Crystal record: Ta2MoCo9 (R3m)

The starting structure is that of TaCo3 (R-3m), with 1/3 of the Ta replaced by Mo in one ordered arrangement.

Method
Structure relaxed by PBEsol in the program VASP. Also run on that structure: TPSS (VASP). Relaxed separately: the machine-learned potential SevenNet-l3i5.

Computing times, on virtual CPUs of a shared server
Method | k-points | One run
PBEsol (VASP) | 7×7×7 | 2.2 min on 4 CPUs
TPSS (VASP) | 7×7×7 | 2.8 min on 12 CPUs
SevenNet-l3i5 | n/a | 1.2 s on 1 CPU
One run is the wall time to compute the 12-atom cell from scratch, at fixed geometry with those k-points, plus any analysis of its bands, orbitals and charges, which differs between methods.

The density of states is a broadened average over interpolated bands, and can be 20% or more from the value at the Fermi level itself. The properties listed below are for a state with no moment on Co. The k-mesh alone can make changes of about 3% in the density of states, so its trend here is hardly resolved.

Properties
Property | PBEsol | SevenNet-l3i5 | TPSS
Formation energy (eV/atom) | −0.221 | −0.205 | n/a
Volume per atom (Å³) | 11.36 | 11.88 | n/a
Bulk modulus (GPa) | n/a | 241 | n/a
Density of states within 0.4 eV of E_F (states/eV per atom) | 0.99 | n/a | 0.91

It has no band gap in PBEsol, and the states at the Fermi level are mainly Co d.

Stability
At 0 K, SevenNet-l3i5 finds no imaginary vibration in a supercell of 48 atoms.

Structure
{"space_group": "R3m (No. 160, hexagonal axes)", "abc_angstrom": [5.067, 5.067, 18.397], "angles": [90, 90, 120], "sites": [["Co", "9b", 0.1645, 0.329, 0.3323], ["Co", "9b", 0.0193, 0.5097, 0.2231], ["Co", "9b", 0.1741, 0.3481, 0.1115], ["Mo", "3a", 0, 0, 0.2187], ["Ta", "3a", 0, 0, 0.0001], ["Ta", "3a", 0, 0, 0.7807]]}